Relaxed structures: BaVO2H

In BaVO2H, one O atom in 12 was replaced by N or F. All runs used one cell of 30 atoms, in which the atoms and the lattice relaxed.

BaVO2H (Pmmm), spin-polarized, relaxed in PBEsol:
{"group": "Pmmm", "cell": {"a": 3.914, "b": 3.924, "c": 3.928}, "sites": [["Ba", "1a", 0, 0, 0], ["H", "1f", 0.5, 0.5, 0], ["O", "1d", 0.5, 0, 0.5], ["O", "1g", 0, 0.5, 0.5], ["V", "1h", 0.5, 0.5, 0.5]]}

N substituting for O in BaVO2H (Pmmm), 1 in 12, spin-polarized, relaxed in PBEsol:
{"group": "C2/m", "cell": {"a": 11.101, "b": 7.836, "c": 8.787, "beta": 108.64}, "sites": [["Ba", "4e", 0.25, 0.25, 0], ["Ba", "8j", 0.0851, 0.2457, 0.3323], ["H", "4i", 0.0807, 0.5, 0.8304], ["H", "4i", 0.0834, 0, 0.8333], ["H", "4i", 0.2471, 0.5, 0.498], ["N", "2d", 0, 0.5, 0.5], ["O", "2c", 0, 0, 0.5], ["O", "4g", 0, 0.2491, 0], ["O", "4i", 0.1667, 0.5, 0.1658], ["O", "4i", 0.1674, 0, 0.1647], ["O", "8j", 0.1666, 0.2487, 0.6676], ["V", "2a", 0, 0, 0], ["V", "2b", 0, 0.5, 0], ["V", "4i", 0.1572, 0.5, 0.6588], ["V", "4i", 0.1672, 0, 0.6678]]}
